Relaxed structures: Hf2ZrC3

In Hf2ZrC3, every Hf atom was replaced by Ti or Ta. Each began in the structure of Hf2ZrC3, and the atoms and the lattice relaxed within its symmetry.

Hf2ZrC3 (I4/mmm), relaxed in LDA (Quantum ESPRESSO):
{"group": "I4/mmm", "cell": {"a": 3.253, "c": 13.798}, "sites": [["C", "2a", 0, 0, 0], ["C", "4e", 0, 0, 0.3324], ["Hf", "4e", 0, 0, 0.1671], ["Zr", "2b", 0, 0, 0.5]]}

Hf2ZrC3 (I4/mmm), relaxed in rSCAN (VASP):
{"group": "I4/mmm", "cell": {"a": 3.291, "c": 13.959}, "sites": [["C", "2a", 0, 0, 0], ["C", "4e", 0, 0, 0.3322], ["Hf", "4e", 0, 0, 0.1672], ["Zr", "2b", 0, 0, 0.5]]}

Hf2ZrC3 (I4/mmm), relaxed in optB88-vdW (SIESTA):
{"group": "I4/mmm", "cell": {"a": 3.306, "c": 14.023}, "sites": [["C", "2a", 0, 0, 0], ["C", "4e", 0, 0, 0.3324], ["Hf", "4e", 0, 0, 0.167], ["Zr", "2b", 0, 0, 0.5]]}

Ti2ZrC3 (I4/mmm), relaxed in LDA (Quantum ESPRESSO):
{"group": "I4/mmm", "cell": {"a": 3.126, "c": 13.167}, "sites": [["C", "2a", 0, 0, 0], ["C", "4e", 0, 0, 0.328], ["Ti", "4e", 0, 0, 0.1702], ["Zr", "2b", 0, 0, 0.5]]}

Ti2ZrC3 (I4/mmm), relaxed in optB88-vdW (SIESTA):
{"group": "I4/mmm", "cell": {"a": 3.184, "c": 13.407}, "sites": [["C", "2a", 0, 0, 0], ["C", "4e", 0, 0, 0.328], ["Ti", "4e", 0, 0, 0.1704], ["Zr", "2b", 0, 0, 0.5]]}

Ta2ZrC3 (I4/mmm), relaxed in LDA (Quantum ESPRESSO):
{"group": "I4/mmm", "cell": {"a": 3.172, "c": 13.43}, "sites": [["C", "2a", 0, 0, 0], ["C", "4e", 0, 0, 0.3302], ["Ta", "4e", 0, 0, 0.1666], ["Zr", "2b", 0, 0, 0.5]]}

Ta2ZrC3 (I4/mmm), relaxed in rSCAN (VASP):
{"group": "I4/mmm", "cell": {"a": 3.21, "c": 13.573}, "sites": [["C", "2a", 0, 0, 0], ["C", "4e", 0, 0, 0.3299], ["Ta", "4e", 0, 0, 0.1668], ["Zr", "2b", 0, 0, 0.5]]}

Ta2ZrC3 (I4/mmm), relaxed in optB88-vdW (SIESTA):
{"group": "I4/mmm", "cell": {"a": 3.222, "c": 13.636}, "sites": [["C", "2a", 0, 0, 0], ["C", "4e", 0, 0, 0.33], ["Ta", "4e", 0, 0, 0.1665], ["Zr", "2b", 0, 0, 0.5]]}

Ta2ZrC3 (I4/mmm), held on the lattice of Hf2ZrC3, relaxed in LDA (Quantum ESPRESSO):
{"group": "I4/mmm", "cell": {"a": 3.253, "c": 13.798}, "sites": [["C", "2a", 0, 0, 0], ["C", "4e", 0, 0, 0.3296], ["Ta", "4e", 0, 0, 0.1671], ["Zr", "2b", 0, 0, 0.5]]}

Ta2ZrC3 (I4/mmm), held on the lattice of Hf2ZrC3, relaxed in optB88-vdW (SIESTA):
{"group": "I4/mmm", "cell": {"a": 3.306, "c": 14.023}, "sites": [["C", "2a", 0, 0, 0], ["C", "4e", 0, 0, 0.3295], ["Ta", "4e", 0, 0, 0.1672], ["Zr", "2b", 0, 0, 0.5]]}
